Relaxed structures: Ca2MoSeO8

Shear strain was applied to Ca2MoSeO8 between [110] and [001]. The strain is the decrease of the right angle between them, in hundredths of a radian. Only the atoms relaxed in the strained cells.

Ca2MoSeO8 (I-4), relaxed in HSE06 (VASP):
{"group": "I-4", "cell": {"a": 5.164, "c": 11.563}, "sites": [["Ca", "2a", 0, 0, 0], ["Ca", "2d", 0, 0.5, 0.75], ["Mo", "2b", 0, 0, 0.5], ["O", "8g", 0.1383, 0.2549, 0.5806], ["O", "8g", 0.1417, 0.7256, 0.1716], ["Se", "2c", 0, 0.5, 0.25]]}

Ca2MoSeO8 (I-4), relaxed in PBEsol (Quantum ESPRESSO):
{"group": "I-4", "cell": {"a": 5.126, "c": 11.405}, "sites": [["Ca", "2a", 0, 0, 0], ["Ca", "2d", 0, 0.5, 0.75], ["Mo", "2b", 0, 0, 0.5], ["O", "8g", 0.1424, 0.2583, 0.582], ["O", "8g", 0.1478, 0.7268, 0.1695], ["Se", "2c", 0, 0.5, 0.25]]}

Ca2MoSeO8 (I-4), +1.8% shear strain between [110] and [001], relaxed in HSE06 (VASP):
12
Lattice="3.6513 0.0331 -3.6513 -3.6513 -0.0331 -3.6513 -3.5997 5.7484 0" pbc="T T T"
O -2.109 3.777 -6.822
O -0.463 1.972 -5.786
Se -1.806 2.874 -5.477
O -3.145 1.963 -5.173
O -4.037 4.816 -5.083
O 1.447 0.933 -4.076
O -1.497 3.785 -4.14
Mo 0.01 0 -3.655
Ca -3.641 -0.032 -3.647
O -1.423 0.932 -3.225
O -3.186 4.816 -2.212
Ca -1.8 2.874 -1.823

Ca2MoSeO8 (I-4), +1.8% shear strain between [110] and [001], relaxed in PBEsol (Quantum ESPRESSO):
12
Lattice="3.6249 0.0327 -3.6249 -3.6249 -0.0327 -3.6249 -3.5736 5.67 0" pbc="T T T"
O -2.075 3.747 -6.799
O -0.432 1.921 -5.723
Se -1.793 2.835 -5.436
O -3.148 1.911 -5.151
O -4.008 4.734 -5.076
O -1.503 3.759 -4.083
O 1.465 0.937 -4.044
Ca -3.614 -0.032 -3.622
Mo -3.563 5.67 -3.631
O -1.44 0.933 -3.205
O -3.168 4.736 -2.17
Ca -1.787 2.835 -1.81

Ca2MoSeO8 (I-4), +1.8% shear strain between [110] and [001], relaxed in r2SCAN (VASP):
12
Lattice="3.6468 0.0329 -3.6468 -3.6468 -0.0329 -3.6468 -3.5952 5.713 0" pbc="T T T"
O -2.092 3.766 -6.827
O -0.447 1.946 -5.764
Se -1.803 2.856 -5.469
O -3.154 1.937 -5.177
O -4.032 4.776 -5.097
O 1.463 0.939 -4.069
O -1.506 3.776 -4.12
Mo 0.009 0 -3.652
Ca -3.637 -0.032 -3.644
O -1.44 0.935 -3.223
O -3.186 4.777 -2.193
Ca -1.798 2.856 -1.82

Ca2MoSeO8 (I-4), +3.6% shear strain between [110] and [001], relaxed in HSE06 (VASP):
12
Lattice="3.6513 0.0662 -3.6513 -3.6513 -0.0662 -3.6513 -3.548 5.7153 0" pbc="T T T"
O -2.083 3.755 -6.826
O -0.441 1.959 -5.787
Se -1.787 2.857 -5.477
O -3.123 1.942 -5.176
O -3.997 4.784 -5.08
O 1.459 0.934 -4.075
O -1.474 3.771 -4.144
Mo -3.529 5.714 -3.658
Ca -3.631 -0.062 -3.643
O -1.411 0.931 -3.224
O -3.146 4.784 -2.208
Ca -1.776 2.857 -1.82

Ca2MoSeO8 (I-4), +3.6% shear strain between [110] and [001], relaxed in PBEsol (Quantum ESPRESSO):
12
Lattice="3.6249 0.0653 -3.6249 -3.6249 -0.0653 -3.6249 -3.5223 5.6373 0" pbc="T T T"
O -2.05 3.724 -6.803
O -0.41 1.91 -5.722
Se -1.774 2.818 -5.435
O -3.126 1.89 -5.151
O -3.97 4.702 -5.075
O -1.482 3.748 -4.086
O 1.476 0.94 -4.044
Ca -3.603 -0.061 -3.619
Mo -3.502 5.636 -3.637
O -1.427 0.931 -3.205
O -3.131 4.705 -2.167
Ca -1.762 2.818 -1.807

Ca2MoSeO8 (I-4), +3.6% shear strain between [110] and [001], relaxed in r2SCAN (VASP):
12
Lattice="3.6468 0.0658 -3.6468 -3.6468 -0.0658 -3.6468 -3.5436 5.6801 0" pbc="T T T"
O -2.066 3.744 -6.83
O -0.425 1.934 -5.764
Se -1.783 2.839 -5.468
O -3.131 1.915 -5.179
O -3.994 4.743 -5.095
O 1.474 0.941 -4.068
O -1.483 3.764 -4.123
Mo -3.525 5.679 -3.657
Ca -3.626 -0.061 -3.641
O -1.428 0.932 -3.224
O -3.149 4.746 -2.189
Ca -1.772 2.839 -1.816

Ca2MoSeO8 (I-4), +5.4% shear strain between [110] and [001], relaxed in HSE06 (VASP):
12
Lattice="3.6513 0.0993 -3.6513 -3.6513 -0.0993 -3.6513 -3.4964 5.6822 0" pbc="T T T"
O -2.057 3.733 -6.831
O -0.42 1.946 -5.787
Se -1.767 2.839 -5.477
O -3.102 1.92 -5.179
O -3.957 4.752 -5.078
O 1.47 0.936 -4.073
O -1.453 3.757 -4.147
Mo -3.468 5.68 -3.662
Ca -3.62 -0.089 -3.64
O -1.398 0.93 -3.224
O -3.107 4.752 -2.203
Ca -1.751 2.839 -1.818

Ca2MoSeO8 (I-4), +5.4% shear strain between [110] and [001], relaxed in PBEsol (Quantum ESPRESSO):
12
Lattice="3.6249 0.098 -3.6249 -3.6249 -0.098 -3.6249 -3.471 5.6047 0" pbc="T T T"
O -2.024 3.701 -6.806
O -0.387 1.898 -5.719
Se -1.755 2.8 -5.433
O -3.104 1.867 -5.153
O -3.932 4.67 -5.074
O -1.462 3.736 -4.088
O 1.488 0.942 -4.042
Ca -3.591 -0.087 -3.616
Mo -3.44 5.601 -3.643
O -1.414 0.929 -3.206
O -3.094 4.674 -2.163
Ca -1.737 2.8 -1.804

Ca2MoSeO8 (I-4), +5.4% shear strain between [110] and [001], relaxed in r2SCAN (VASP):
12
Lattice="3.6468 0.0987 -3.6468 -3.6468 -0.0987 -3.6468 -3.4921 5.6472 0" pbc="T T T"
O -2.039 3.721 -6.834
O -0.402 1.922 -5.762
Se -1.763 2.822 -5.467
O -3.109 1.893 -5.181
O -3.956 4.711 -5.094
O 1.485 0.943 -4.067
O -1.462 3.751 -4.125
Mo -3.464 5.644 -3.663
Ca -3.614 -0.089 -3.639
O -1.416 0.931 -3.224
O -3.112 4.714 -2.186
Ca -1.747 2.822 -1.813
